Relaxed structures: Pd3Tl2SeS

In Pd3Tl2SeS, every Pd atom was replaced by Ni, Cu or Pt. Each began in the structure of Pd3Tl2SeS, and the atoms and the lattice relaxed within its symmetry.

Pd3Tl2SeS (R3m), relaxed in PBEsol (our DFT code):
{"group": "R3m", "cell": {"a": 5.782, "c": 14.355}, "sites": [["Pd", "9b", 0.0022, 0.5011, 0.4967], ["S", "3a", 0, 0, 0.7167], ["Se", "3a", 0, 0, 0.2874], ["Tl", "3a", 0, 0, 0.5073], ["Tl", "3a", 0, 0, 0.9983]]}

Pd3Tl2SeS (R3m), relaxed in BEEF-vdW (VASP):
{"group": "R3m", "cell": {"a": 5.989, "c": 15.039}, "sites": [["Pd", "9b", 0.0032, 0.5016, 0.4968], ["S", "3a", 0, 0, 0.7211], ["Se", "3a", 0, 0, 0.2828], ["Tl", "3a", 0, 0, 0.5069], ["Tl", "3a", 0, 0, 0.9988]]}

Ni3Tl2SeS (R3m), relaxed in BEEF-vdW (VASP):
{"group": "R3m", "cell": {"a": 5.63, "c": 14.656}, "sites": [["Ni", "9b", 0.0054, 0.5027, 0.4972], ["S", "3a", 0, 0, 0.7295], ["Se", "3a", 0, 0, 0.2759], ["Tl", "3a", 0, 0, 0.5032], ["Tl", "3a", 0, 0, 0.9997]]}

Ni3Tl2SeS (R3m), relaxed in r2SCAN (our DFT code):
{"group": "R3m", "cell": {"a": 5.51, "c": 14.234}, "sites": [["Ni", "9b", 0.0048, 0.5024, 0.4974], ["S", "3a", 0, 0, 0.7279], ["Se", "3a", 0, 0, 0.2776], ["Tl", "3a", 0, 0, 0.5026], ["Tl", "3a", 0, 0, 0.9998]]}

Cu3Tl2SeS (R3m), relaxed in BEEF-vdW (VASP):
{"group": "R3m", "cell": {"a": 6.077, "c": 15.102}, "sites": [["Cu", "9b", 0.172, 0.3441, 0.8354], ["S", "3a", 0, 0, 0.2642], ["Se", "3a", 0, 0, 0.7347], ["Tl", "3a", 0, 0, 0.4956], ["Tl", "3a", 0, 0, 0.9992]]}

Cu3Tl2SeS (R3m), relaxed in r2SCAN (our DFT code):
{"group": "R3m", "cell": {"a": 5.865, "c": 14.692}, "sites": [["Cu", "9b", 0.1712, 0.3425, 0.8353], ["S", "3a", 0, 0, 0.2677], ["Se", "3a", 0, 0, 0.7303], ["Tl", "3a", 0, 0, 0.4969], ["Tl", "3a", 0, 0, 0.9994]]}

Pt3Tl2SeS (R3m), unstable to distortion according to a learned potential, relaxed in r2SCAN (our DFT code) (doubtful: it relaxed to a cell whose proportions differ from the given one's by over 8%):
{"group": "R3m", "cell": {"a": 5.806, "c": 15.959}, "sites": [["Pt", "9b", 0.1675, 0.335, 0.8356], ["S", "3a", 0, 0, 0.2711], ["Se", "3a", 0, 0, 0.7217], ["Tl", "3a", 0, 0, 0.0003], ["Tl", "3a", 0, 0, 0.5002]]}

Ni3Tl2SeS (R3m), held on the lattice of Pd3Tl2SeS, relaxed in PBEsol (our DFT code):
{"group": "R3m", "cell": {"a": 5.782, "c": 14.354}, "sites": [["Ni", "9b", 0.0087, 0.5043, 0.4979], ["S", "3a", 0, 0, 0.7336], ["Se", "3a", 0, 0, 0.2715], ["Tl", "3a", 0, 0, 0.0003], ["Tl", "3a", 0, 0, 0.5011]]}

Ni3Tl2SeS (R3m), held on the lattice of Pd3Tl2SeS, relaxed in BEEF-vdW (VASP):
{"group": "R3m", "cell": {"a": 5.99, "c": 15.036}, "sites": [["Ni", "9b", 0.0122, 0.5061, 0.4985], ["S", "3a", 0, 0, 0.7382], ["Se", "3a", 0, 0, 0.2664], ["Tl", "3a", 0, 0, 0.0008], ["Tl", "3a", 0, 0, 0.4991]]}

Ni3Tl2SeS (R3m), held on the lattice of Pd3Tl2SeS, relaxed in r2SCAN (our DFT code):
{"group": "R3m", "cell": {"a": 5.867, "c": 14.587}, "sites": [["Ni", "9b", 0.1719, 0.3439, 0.8349], ["S", "3a", 0, 0, 0.2635], ["Se", "3a", 0, 0, 0.7315], ["Tl", "3a", 0, 0, 0.5007], ["Tl", "3a", 0, 0, 0.9995]]}
